Relaxed structures: SrNiF4

Films of SrNiF4 with (010) faces were cut to different thicknesses. Each has the bulk's composition, and bare surfaces. Indices refer to the conventional cell of the ordered crystal (Cmc21). The in-plane lattice was held at the bulk's, and all atoms relaxed.

SrNiF4 (Cmc21), spin-polarized, not the ground state, relaxed in HSE06:
{"group": "Cmc2_1", "cell": {"a": 3.997, "b": 14.586, "c": 5.632}, "sites": [["F", "4a", 0, 0.0869, 0.0765], ["F", "4a", 0, 0.2972, 0.7465], ["F", "4a", 0, 0.339, 0.2626], ["F", "4a", 0, 0.4653, 0.8921], ["Ni", "4a", 0, 0.4142, 0.5544], ["Sr", "4a", 0, 0.1575, 0.4987]]}

SrNiF4 (Cmc21), spin-polarized, not the ground state, relaxed in PBEsol:
{"group": "Cmc2_1", "cell": {"a": 3.98, "b": 14.332, "c": 5.569}, "sites": [["F", "4a", 0, 0.0844, 0.0777], ["F", "4a", 0, 0.2961, 0.7472], ["F", "4a", 0, 0.337, 0.2622], ["F", "4a", 0, 0.4645, 0.8937], ["Ni", "4a", 0, 0.4135, 0.5529], ["Sr", "4a", 0, 0.1554, 0.4971]]}

SrNiF4 (Cmc21), spin-polarized, not the ground state, relaxed in r2SCAN:
{"group": "Cmc2_1", "cell": {"a": 4.001, "b": 14.357, "c": 5.584}, "sites": [["F", "4a", 0, 0.0852, 0.0715], ["F", "4a", 0, 0.2962, 0.7494], ["F", "4a", 0, 0.3363, 0.2635], ["F", "4a", 0, 0.4651, 0.8923], ["Ni", "4a", 0, 0.4131, 0.5542], ["Sr", "4a", 0, 0.1553, 0.4999]]}

The (010) surface of SrNiF4 (Cmc21), 7.2 Å film, spin-polarized, not the ground state, relaxed in HSE06:
12
Lattice="5.6307 0 0 0 3.9973 0 0 0 18.846" pbc="T T F"
F 1.276 0 6.531
F 4.203 0 7.084
Sr 0.001 1.999 7.401
Ni 2.517 0 8.07
F 2.418 1.999 8.211
F 0.673 0 9.02
F 3.488 0 9.826
F 5.233 1.999 10.635
Ni 5.332 0 10.776
Sr 2.816 1.999 11.445
F 1.388 0 11.762
F 4.092 0 12.315

The (010) surface of SrNiF4 (Cmc21), 7.2 Å film, spin-polarized, not the ground state, relaxed in PBEsol:
12
Lattice="5.5686 0 0 0 3.9799 0 0 0 18.846" pbc="T T F"
F 1.261 0 6.565
F 4.159 0 7.099
Sr 5.564 1.99 7.495
Ni 2.492 0 8.081
F 2.395 1.99 8.319
F 0.663 0 9.019
F 3.447 0 9.827
F 5.18 1.99 10.527
Ni 5.276 0 10.765
Sr 2.78 1.99 11.351
F 1.375 0 11.747
F 4.045 0 12.281

The (010) surface of SrNiF4 (Cmc21), 7.2 Å film, spin-polarized, not the ground state, relaxed in r2SCAN:
12
Lattice="5.5835 0 0 0 4.0017 0 0 0 18.846" pbc="T T F"
F 1.259 0 6.557
F 4.165 0 7.093
Sr 5.564 2.001 7.468
Ni 2.493 0 8.078
F 2.422 2.001 8.271
F 0.675 0 9.029
F 3.467 0 9.817
F 5.214 2.001 10.575
Ni 5.285 0 10.768
Sr 2.772 2.001 11.378
F 1.373 0 11.753
F 4.051 0 12.289

The (010) surface of SrNiF4 (Cmc21), 14.3 Å film, spin-polarized, not the ground state, relaxed in HSE06:
24
Lattice="5.6307 0 0 0 3.9973 0 0 0 26.0128" pbc="T T F"
F 1.308 0 6.462
F 4.216 0 7.052
Sr 0.028 1.999 7.294
Ni 2.527 0 8.041
F 2.417 1.999 8.118
F 0.652 0 8.929
F 3.438 0 9.844
Ni 5.311 0 10.644
F 5.199 1.999 10.606
Sr 2.799 1.999 11.631
F 1.326 0 11.734
F 4.217 0 12.325
F 1.402 1.999 13.688
F 4.141 1.999 14.279
Sr 5.615 0 14.382
F 2.383 0 15.407
Ni 2.496 1.999 15.369
F 0.622 1.999 16.169
F 3.468 1.999 17.084
F 5.233 0 17.895
Ni 5.343 1.999 17.972
Sr 2.843 0 18.719
F 1.4 1.999 18.961
F 4.123 1.999 19.551

The (010) surface of SrNiF4 (Cmc21), 14.3 Å film, spin-polarized, not the ground state, relaxed in PBEsol:
24
Lattice="5.5686 0 0 0 3.9799 0 0 0 26.0128" pbc="T T F"
F 1.297 0 6.571
F 4.169 0 7.14
Sr 0.024 1.99 7.457
Ni 2.504 0 8.129
F 2.389 1.99 8.287
F 0.638 0 9.001
F 3.391 0 9.923
F 5.137 1.99 10.576
Ni 5.26 0 10.709
Sr 2.778 1.99 11.611
F 1.317 0 11.788
F 4.166 0 12.361
F 1.382 1.99 13.651
F 4.101 1.99 14.225
Sr 5.562 0 14.401
Ni 2.475 1.99 15.304
F 2.353 0 15.437
F 0.606 1.99 16.09
F 3.423 1.99 17.012
F 5.173 0 17.726
Ni 5.288 1.99 17.884
Sr 2.808 0 18.556
F 1.385 1.99 18.873
F 4.081 1.99 19.442

The (010) surface of SrNiF4 (Cmc21), 14.3 Å film, spin-polarized, not the ground state, relaxed in r2SCAN:
24
Lattice="5.5835 0 0 0 4.0017 0 0 0 26.0128" pbc="T T F"
F 1.296 0 6.55
F 4.181 0 7.127
Sr 0.011 2.001 7.421
Ni 2.505 0 8.112
F 2.423 2.001 8.232
F 0.654 0 9.001
F 3.406 0 9.903
F 5.181 2.001 10.61
Ni 5.266 0 10.703
Sr 2.766 2.001 11.617
F 1.307 0 11.796
F 4.162 0 12.353
F 1.37 2.001 13.66
F 4.099 2.001 14.217
Sr 5.558 0 14.396
Ni 2.475 2.001 15.31
F 2.389 0 15.403
F 0.615 2.001 16.11
F 3.445 2.001 17.012
F 5.215 0 17.78
Ni 5.297 2.001 17.901
Sr 2.803 0 18.591
F 1.389 2.001 18.886
F 4.087 2.001 19.463

The (010) surface of SrNiF4 (Cmc21), 21.5 Å film, spin-polarized, not the ground state, relaxed in HSE06:
36
Lattice="5.6307 0 0 0 3.9973 0 0 0 33.1796" pbc="T T F"
F 1.302 0 6.398
F 4.211 0 6.989
Sr 0.023 1.999 7.23
Ni 2.522 0 7.977
F 2.412 1.999 8.052
F 0.647 0 8.866
F 3.431 0 9.781
F 5.194 1.999 10.545
Ni 5.305 0 10.58
Sr 2.797 1.999 11.571
F 1.315 0 11.678
F 4.211 0 12.261
F 1.438 1.999 13.63
F 4.168 1.999 14.247
Sr 0.015 0 14.296
F 2.394 0 15.324
Ni 2.521 1.999 15.338
F 0.62 1.999 16.084
F 3.436 1.999 17.095
Ni 5.337 1.999 17.842
F 5.209 0 17.856
Sr 2.831 0 18.884
F 1.352 1.999 18.932
F 4.254 1.999 19.549
F 1.396 0 20.919
F 4.13 0 21.502
Sr 5.612 1.999 21.609
Ni 2.49 0 22.6
F 2.379 1.999 22.635
F 0.616 0 23.399
F 3.462 0 24.314
F 5.227 1.999 25.128
Ni 5.338 0 25.203
Sr 2.838 1.999 25.95
F 1.395 0 26.191
F 4.117 0 26.782

The (010) surface of SrNiF4 (Cmc21), 21.5 Å film, spin-polarized, not the ground state, relaxed in PBEsol:
36
Lattice="5.5686 0 0 0 3.9799 0 0 0 33.1796" pbc="T T F"
F 1.281 0 6.57
F 4.154 0 7.14
Sr 0.009 1.99 7.456
Ni 2.489 0 8.128
F 2.374 1.99 8.284
F 0.623 0 9.001
F 3.374 0 9.923
F 5.126 1.99 10.576
Ni 5.243 0 10.709
Sr 2.769 1.99 11.615
F 1.295 0 11.798
F 4.152 0 12.361
F 1.437 1.99 13.666
F 4.145 1.99 14.265
Sr 0.04 0 14.369
Ni 2.52 1.99 15.35
F 2.378 0 15.384
F 0.624 1.99 16.081
F 3.408 1.99 17.099
F 5.162 0 17.796
Ni 5.305 1.99 17.83
Sr 2.824 0 18.811
F 1.361 1.99 18.915
F 4.222 1.99 19.514
F 1.368 0 20.819
F 4.08 0 21.381
Sr 5.553 1.99 21.564
Ni 2.459 0 22.471
F 2.341 1.99 22.603
F 0.59 0 23.257
F 3.408 0 24.178
F 5.159 1.99 24.895
Ni 5.273 0 25.051
Sr 2.793 1.99 25.723
F 1.37 0 26.04
F 4.065 0 26.609

The (010) surface of SrNiF4 (Cmc21), 21.5 Å film, spin-polarized, not the ground state, relaxed in r2SCAN:
36
Lattice="5.5835 0 0 0 4.0017 0 0 0 33.1796" pbc="T T F"
F 1.285 0 6.545
F 4.171 0 7.122
Sr 0.001 2.001 7.417
Ni 2.495 0 8.107
F 2.415 2.001 8.225
F 0.644 0 8.996
F 3.396 0 9.898
F 5.174 2.001 10.606
Ni 5.256 0 10.698
Sr 2.762 2.001 11.615
F 1.293 0 11.797
F 4.154 0 12.349
F 1.417 2.001 13.664
F 4.136 2.001 14.248
Sr 0.013 0 14.366
Ni 2.509 2.001 15.341
F 2.41 0 15.369
F 0.622 2.001 16.09
F 3.414 2.001 17.09
F 5.201 0 17.811
Ni 5.301 2.001 17.838
Sr 2.805 0 18.813
F 1.344 2.001 18.932
F 4.209 2.001 19.515
F 1.362 0 20.831
F 4.085 0 21.383
Sr 5.553 2.001 21.565
Ni 2.465 0 22.482
F 2.382 2.001 22.574
F 0.605 0 23.282
F 3.436 0 24.183
F 5.206 2.001 24.954
Ni 5.287 0 25.073
Sr 2.793 2.001 25.763
F 1.379 0 26.058
F 4.076 0 26.635
